Sc3ZnS (Pm-3m)

Sc3ZnS was derived from Sc3ZnO (Pm-3m) by replacing O by C, then replacing C by S.

We optimised the atoms and lattice with plane-wave r2SCAN in our DFT code, keeping the symmetry. For comparison we relaxed it with the hybrid HSE06 (our DFT code), PBEsol (our DFT code) and the machine-learned potential PET-OMAD-S.

Computing times, on virtual CPUs of a shared AMD EPYC server
Method | k-points | One run
r2SCAN (our DFT code) | 8×8×8 | 20 s on 1 CPU
r2SCAN (GPAW) | 8×8×8 | not given
PBEsol (our DFT code) | 8×8×8 | 16 s on 1 CPU
r2SCAN (our DFT code, second run) | 8×8×8 | 13 s on 1 CPU
TASK (VASP) | 8×8×8 | not given
HSE06 (our DFT code) | 7×7×7 | 30 s on 4 CPUs
PET-OMAD-S | n/a | under 1 s on 1 CPU
One run is the wall time to compute the 5-atom cell from scratch, at fixed geometry with those k-points, plus any analysis of its bands, orbitals and charges, which differs between methods.

A machine-learned potential finds that this structure, once disturbed, distorts and gains at least 197 meV per atom. The formation energy's elemental references include the S8 molecule. HSE06 tends to make a metal's bands too wide and its moments too large, so a GGA is often nearer to measurement. The density of states is a broadened average over interpolated bands, and can be 20% or more from the value at the Fermi level itself.

data_Sc3ZnS
_symmetry_space_group_name_H-M 'Pm-3m'
_symmetry_Int_Tables_number 221
_cell_length_a 4.773
_cell_length_b 4.773
_cell_length_c 4.773
_cell_angle_alpha 90
_cell_angle_beta 90
_cell_angle_gamma 90
loop_
_atom_site_label
_atom_site_fract_x
_atom_site_fract_y
_atom_site_fract_z
S1 0.5 0.5 0.5
Sc1 0 0.5 0.5
Zn1 0 0 0

Property | r2SCAN | HSE06 | PBEsol | PET-OMAD-S
Formation energy (eV/atom) | −0.796 | −0.781 | −0.735 | −0.734
Volume per atom (Å³) | 21.75 | 21.70 | 21.18 | 21.25
Bulk modulus (GPa) | n/a | 80 | 80 | 76
Density of states at E_F (states/eV per atom) | 0.47 | 0.38 | 0.56 | n/a
Shear modulus (GPa) | n/a | 54 | 51 | 41
Debye temperature from elasticity (K) | n/a | 462 | 445 | 402

It has no band gap in r2SCAN, and the states at the Fermi level are mainly Sc d. It has none in HSE06 either.

At 0 K, r2SCAN finds no imaginary vibration at the zone centre, though PET-OMAD-S finds it unstable, with imaginary vibration in a supercell of 40 atoms (down to 95i cm⁻¹).